Relaxed structures: RbC8

Films of RbC8 with (10-10) faces were cut to different thicknesses. Each has the bulk's composition, and bare surfaces. The in-plane lattice was held at the bulk's, and all atoms relaxed.

RbC8 (P6/mmm), relaxed in PBE (VASP):
{"group": "P6/mmm", "cell": {"a": 4.974, "c": 5.841}, "sites": [["C", "2c", "1/3", "2/3", 0], ["C", "6l", 0.1666, 0.3333, 0], ["Rb", "1b", 0, 0, 0.5]]}

The (10-10) surface of RbC8 (P6/mmm), 4.3 Å film, relaxed in PBE (VASP):
9
Lattice="5.8409 0 0 0 4.9744 0 0 0 15.8709" pbc="T T F"
C 0 0 6.237
C 0 1.243 6.213
C 0 2.487 6.171
C 0 3.731 6.213
Rb 2.92 2.487 7.935
C 0 0 9.634
C 0 1.243 9.658
C 0 2.487 9.7
C 0 3.731 9.658

The (10-10) surface of RbC8 (P6/mmm), 8.6 Å film, relaxed in PBE (VASP):
18
Lattice="5.8409 0 0 0 4.9744 0 0 0 20.1773" pbc="T T F"
Rb 2.92 2.487 5.53
C 0 0 6.494
C 0 2.487 6.483
C 0 1.245 7.195
C 0 3.729 7.195
C 0 1.243 8.662
C 0 3.731 8.662
C 0 0 9.368
C 0 2.487 9.367
C 0 0 10.81
C 0 2.487 10.81
C 0 1.244 11.516
C 0 3.73 11.516
C 0 1.242 12.983
C 0 3.732 12.983
C 0 0 13.695
C 0 2.487 13.684
Rb 2.92 0 14.647

The (10-10) surface of RbC8 (P6/mmm), 12.9 Å film, relaxed in PBE (VASP):
27
Lattice="5.8409 0 0 0 4.9744 0 0 0 24.4837" pbc="T T F"
Rb 2.92 2.487 5.34
C 0 0 6.471
C 0 2.487 6.464
C 0 1.245 7.198
C 0 3.73 7.198
C 0 1.244 8.655
C 0 3.731 8.655
C 0 0 9.369
C 0 2.487 9.37
C 0 0 10.805
C 0 2.487 10.805
C 0 1.246 11.523
C 0 3.729 11.523
Rb 2.92 0 12.242
C 0 1.246 12.96
C 0 3.729 12.96
C 0 0 13.678
C 0 2.487 13.678
C 0 0 15.114
C 0 2.487 15.113
C 0 1.244 15.828
C 0 3.731 15.828
C 0 1.245 17.286
C 0 3.73 17.286
C 0 0 18.013
C 0 2.487 18.019
Rb 2.92 2.487 19.143

The (10-10) surface of RbC8 (P6/mmm), 17.2 Å film, relaxed in PBE (VASP):
36
Lattice="5.8409 0 0 0 4.9744 0 0 0 28.79" pbc="T T F"
Rb 2.92 2.487 5.318
C 0 0 6.464
C 0 2.487 6.456
C 0 1.245 7.19
C 0 3.73 7.19
C 0 1.244 8.648
C 0 3.73 8.648
C 0 0 9.362
C 0 2.487 9.363
C 0 0 10.802
C 0 2.487 10.802
C 0 1.245 11.517
C 0 3.729 11.517
Rb 2.92 0 11.682
C 0 1.245 12.962
C 0 3.729 12.962
C 0 0 13.673
C 0 2.487 13.672
C 0 0 15.118
C 0 2.487 15.118
C 0 1.242 15.828
C 0 3.732 15.828
Rb 2.92 2.487 17.108
C 0 1.242 17.273
C 0 3.733 17.273
C 0 0 17.988
C 0 2.487 17.988
C 0 0 19.427
C 0 2.487 19.428
C 0 1.243 20.142
C 0 3.731 20.142
C 0 1.242 21.601
C 0 3.732 21.601
C 0 0 22.334
C 0 2.487 22.326
Rb 2.92 0 23.472
